Relaxed structures: Mg3Cd3Zn2O8

In Mg3Cd3Zn2O8, every Cd atom was replaced by Sn or Hg. Each began in the structure of Mg3Cd3Zn2O8, and the atoms and the lattice relaxed within its symmetry.

Mg3Cd3Zn2O8 (P4mm), relaxed in PBEsol:
{"group": "P4mm", "cell": {"a": 3.153, "c": 17.679}, "sites": [["Cd", "1a", 0, 0, 0.7529], ["Cd", "1b", 0.5, 0.5, 0.127], ["Cd", "1b", 0.5, 0.5, 0.6165], ["Mg", "1a", 0, 0, 0.2542], ["Mg", "1b", 0.5, 0.5, 0.3728], ["Mg", "1b", 0.5, 0.5, 0.8833], ["O", "1a", 0, 0, 0.1297], ["O", "1a", 0, 0, 0.3719], ["O", "1a", 0, 0, 0.6121], ["O", "1a", 0, 0, 0.8853], ["O", "1b", 0.5, 0.5, 0.2581], ["O", "1b", 0.5, 0.5, 0.4872], ["O", "1b", 0.5, 0.5, 0.7613], ["O", "1b", 0.5, 0.5, 0.9985], ["Zn", "1a", 0, 0, 0.0012], ["Zn", "1a", 0, 0, 0.4879]]}

Mg3Cd3Zn2O8 (P4mm), relaxed in HSE06:
{"group": "P4mm", "cell": {"a": 3.156, "c": 17.717}, "sites": [["Cd", "1a", 0, 0, 0.7541], ["Cd", "1b", 0.5, 0.5, 0.1276], ["Cd", "1b", 0.5, 0.5, 0.6155], ["Mg", "1a", 0, 0, 0.2547], ["Mg", "1b", 0.5, 0.5, 0.3719], ["Mg", "1b", 0.5, 0.5, 0.8838], ["O", "1a", 0, 0, 0.1307], ["O", "1a", 0, 0, 0.3713], ["O", "1a", 0, 0, 0.6125], ["O", "1a", 0, 0, 0.8857], ["O", "1b", 0.5, 0.5, 0.2583], ["O", "1b", 0.5, 0.5, 0.4861], ["O", "1b", 0.5, 0.5, 0.7618], ["O", "1b", 0.5, 0.5, 0.9986], ["Zn", "1a", 0, 0, 0.0009], ["Zn", "1a", 0, 0, 0.4867]]}

Mg3Sn3Zn2O8 (P4mm), unstable to distortion according to a learned potential, relaxed in PBEsol:
{"group": "P4mm", "cell": {"a": 3.108, "c": 20.72}, "sites": [["Mg", "1a", 0, 0, 0.2762], ["Mg", "1b", 0.5, 0.5, 0.376], ["Mg", "1b", 0.5, 0.5, 0.8814], ["O", "1a", 0, 0, 0.181], ["O", "1a", 0, 0, 0.3747], ["O", "1a", 0, 0, 0.5661], ["O", "1a", 0, 0, 0.8775], ["O", "1b", 0.5, 0.5, 0.2748], ["O", "1b", 0.5, 0.5, 0.4776], ["O", "1b", 0.5, 0.5, 0.7857], ["O", "1b", 0.5, 0.5, 0.9806], ["Sn", "1a", 0, 0, 0.7534], ["Sn", "1b", 0.5, 0.5, 0.1491], ["Sn", "1b", 0.5, 0.5, 0.5965], ["Zn", "1a", 0, 0, 0.4719], ["Zn", "1a", 0, 0, 0.9775]]}

Mg3Sn3Zn2O8 (P4mm), unstable to distortion according to a learned potential, relaxed in HSE06:
{"group": "P4mm", "cell": {"a": 3.109, "c": 21.661}, "sites": [["Mg", "1a", 0, 0, 0.2855], ["Mg", "1b", 0.5, 0.5, 0.3802], ["Mg", "1b", 0.5, 0.5, 0.873], ["O", "1a", 0, 0, 0.1952], ["O", "1a", 0, 0, 0.3785], ["O", "1a", 0, 0, 0.563], ["O", "1a", 0, 0, 0.8683], ["O", "1b", 0.5, 0.5, 0.2828], ["O", "1b", 0.5, 0.5, 0.4762], ["O", "1b", 0.5, 0.5, 0.7821], ["O", "1b", 0.5, 0.5, 0.967], ["Sn", "1a", 0, 0, 0.7527], ["Sn", "1b", 0.5, 0.5, 0.166], ["Sn", "1b", 0.5, 0.5, 0.5923], ["Zn", "1a", 0, 0, 0.4724], ["Zn", "1a", 0, 0, 0.9647]]}

Mg3Hg3Zn2O8 (P4mm), unstable to distortion according to a learned potential, relaxed in PBEsol:
{"group": "P4mm", "cell": {"a": 3.15, "c": 18.821}, "sites": [["Hg", "1a", 0, 0, 0.7513], ["Hg", "1b", 0.5, 0.5, 0.1299], ["Hg", "1b", 0.5, 0.5, 0.6077], ["Mg", "1a", 0, 0, 0.2595], ["Mg", "1b", 0.5, 0.5, 0.3709], ["Mg", "1b", 0.5, 0.5, 0.8866], ["O", "1a", 0, 0, 0.1437], ["O", "1a", 0, 0, 0.3707], ["O", "1a", 0, 0, 0.5965], ["O", "1a", 0, 0, 0.8911], ["O", "1b", 0.5, 0.5, 0.0001], ["O", "1b", 0.5, 0.5, 0.2633], ["O", "1b", 0.5, 0.5, 0.4794], ["O", "1b", 0.5, 0.5, 0.7747], ["Zn", "1a", 0, 0, 0.4787], ["Zn", "1a", 0, 0, 0.9961]]}

Mg3Hg3Zn2O8 (P4mm), unstable to distortion according to a learned potential, relaxed in HSE06:
{"group": "P4mm", "cell": {"a": 3.153, "c": 18.956}, "sites": [["Hg", "1a", 0, 0, 0.7554], ["Hg", "1b", 0.5, 0.5, 0.1315], ["Hg", "1b", 0.5, 0.5, 0.6046], ["Mg", "1a", 0, 0, 0.2597], ["Mg", "1b", 0.5, 0.5, 0.3692], ["Mg", "1b", 0.5, 0.5, 0.8879], ["O", "1a", 0, 0, 0.1444], ["O", "1a", 0, 0, 0.3691], ["O", "1a", 0, 0, 0.5975], ["O", "1a", 0, 0, 0.8918], ["O", "1b", 0.5, 0.5, 0.0002], ["O", "1b", 0.5, 0.5, 0.263], ["O", "1b", 0.5, 0.5, 0.4769], ["O", "1b", 0.5, 0.5, 0.7762], ["Zn", "1a", 0, 0, 0.4764], ["Zn", "1a", 0, 0, 0.9962]]}

Mg3Hg3Zn2O8 (P4mm), held on the lattice of Mg3Cd3Zn2O8, relaxed in r2SCAN:
{"group": "P4mm", "cell": {"a": 3.158, "c": 17.694}, "sites": [["Hg", "1a", 0, 0, 0.7513], ["Hg", "1b", 0.5, 0.5, 0.1286], ["Hg", "1b", 0.5, 0.5, 0.6158], ["Mg", "1a", 0, 0, 0.2565], ["Mg", "1b", 0.5, 0.5, 0.3717], ["Mg", "1b", 0.5, 0.5, 0.8865], ["O", "1a", 0, 0, 0.1332], ["O", "1a", 0, 0, 0.3696], ["O", "1a", 0, 0, 0.5998], ["O", "1a", 0, 0, 0.89], ["O", "1b", 0.5, 0.5, 0.2602], ["O", "1b", 0.5, 0.5, 0.4822], ["O", "1b", 0.5, 0.5, 0.7709], ["O", "1b", 0.5, 0.5, 0.9994], ["Zn", "1a", 0, 0, 0.0013], ["Zn", "1a", 0, 0, 0.483]]}

Mg3Hg3Zn2O8 (P4mm), held on the lattice of Mg3Cd3Zn2O8, relaxed in PBEsol:
{"group": "P4mm", "cell": {"a": 3.153, "c": 17.68}, "sites": [["Hg", "1a", 0, 0, 0.751], ["Hg", "1b", 0.5, 0.5, 0.1284], ["Hg", "1b", 0.5, 0.5, 0.6166], ["Mg", "1a", 0, 0, 0.256], ["Mg", "1b", 0.5, 0.5, 0.3722], ["Mg", "1b", 0.5, 0.5, 0.8861], ["O", "1a", 0, 0, 0.1321], ["O", "1a", 0, 0, 0.37], ["O", "1a", 0, 0, 0.6], ["O", "1a", 0, 0, 0.8897], ["O", "1b", 0.5, 0.5, 0.2602], ["O", "1b", 0.5, 0.5, 0.4833], ["O", "1b", 0.5, 0.5, 0.7699], ["O", "1b", 0.5, 0.5, 0.9995], ["Zn", "1a", 0, 0, 0.0014], ["Zn", "1a", 0, 0, 0.4836]]}

Mg3Hg3Zn2O8 (P4mm), held on the lattice of Mg3Cd3Zn2O8, relaxed in HSE06:
{"group": "P4mm", "cell": {"a": 3.156, "c": 17.719}, "sites": [["Hg", "1a", 0, 0, 0.753], ["Hg", "1b", 0.5, 0.5, 0.1288], ["Hg", "1b", 0.5, 0.5, 0.6145], ["Mg", "1a", 0, 0, 0.2564], ["Mg", "1b", 0.5, 0.5, 0.3713], ["Mg", "1b", 0.5, 0.5, 0.8864], ["O", "1a", 0, 0, 0.1332], ["O", "1a", 0, 0, 0.3695], ["O", "1a", 0, 0, 0.6021], ["O", "1a", 0, 0, 0.8896], ["O", "1b", 0.5, 0.5, 0.2601], ["O", "1b", 0.5, 0.5, 0.482], ["O", "1b", 0.5, 0.5, 0.7699], ["O", "1b", 0.5, 0.5, 0.9992], ["Zn", "1a", 0, 0, 0.0012], ["Zn", "1a", 0, 0, 0.4829]]}
